Relaxed structures: Cd4S3Te

Biaxial strain was applied to Cd4S3Te in the (010) plane. Positive strain is tensile. Indices refer to the conventional cell of the ordered crystal (Amm2). On the cubic axes of the simpler crystal in which S and Te aren't told apart, (010) is of the type {110}. The atoms and the rest of the lattice relaxed, so that the only stress is the imposed one.

Cd4S3Te (Amm2), relaxed in PBE (VASP):
{"group": "Amm2", "cell": {"a": 4.319, "b": 8.646, "c": 12.194}, "sites": [["Cd", "2a", 0, 0, 0.0017], ["Cd", "2a", 0, 0, 0.4833], ["Cd", "4e", 0.5, 0.2344, 0.2572], ["S", "2b", 0.5, 0, 0.1245], ["S", "4d", 0, 0.2468, 0.8748], ["Te", "2b", 0.5, 0, 0.6265]]}

Cd4S3Te (Amm2), +1% biaxial strain in the (010) plane, relaxed in PBE (VASP):
{"group": "Amm2", "cell": {"a": 4.362, "b": 8.568, "c": 12.316}, "sites": [["Cd", "2a", 0, 0, 0.0028], ["Cd", "2a", 0, 0, 0.4842], ["Cd", "4e", 0.5, 0.2349, 0.258], ["S", "2b", 0.5, 0, 0.1242], ["S", "4d", 0, 0.2465, 0.8739], ["Te", "2b", 0.5, 0, 0.625]]}

Cd4S3Te (Amm2), +2% biaxial strain in the (010) plane, relaxed in PBE (VASP):
{"group": "Amm2", "cell": {"a": 4.405, "b": 8.495, "c": 12.438}, "sites": [["Cd", "2a", 0, 0, 0.0038], ["Cd", "2a", 0, 0, 0.4848], ["Cd", "4e", 0.5, 0.2354, 0.2587], ["S", "2b", 0.5, 0, 0.1239], ["S", "4d", 0, 0.2462, 0.8732], ["Te", "2b", 0.5, 0, 0.6236]]}

Cd4S3Te (Amm2), +3% biaxial strain in the (010) plane, relaxed in PBE (VASP):
{"group": "Amm2", "cell": {"a": 4.448, "b": 8.426, "c": 12.56}, "sites": [["Cd", "2a", 0, 0, 0.0046], ["Cd", "2a", 0, 0, 0.4855], ["Cd", "4e", 0.5, 0.2358, 0.2593], ["S", "2b", 0.5, 0, 0.1237], ["S", "4d", 0, 0.2459, 0.8726], ["Te", "2b", 0.5, 0, 0.6224]]}

Cd4S3Te (Amm2), +3% biaxial strain in the (010) plane, other dimensions held, relaxed in PBE (VASP):
{"group": "Amm2", "cell": {"a": 4.448, "b": 8.646, "c": 12.56}, "sites": [["Cd", "2a", 0, 0, 0.0029], ["Cd", "2a", 0, 0, 0.485], ["Cd", "4e", 0.5, 0.2357, 0.2579], ["S", "2b", 0.5, 0, 0.1246], ["S", "4d", 0, 0.2474, 0.8737], ["Te", "2b", 0.5, 0, 0.6242]]}
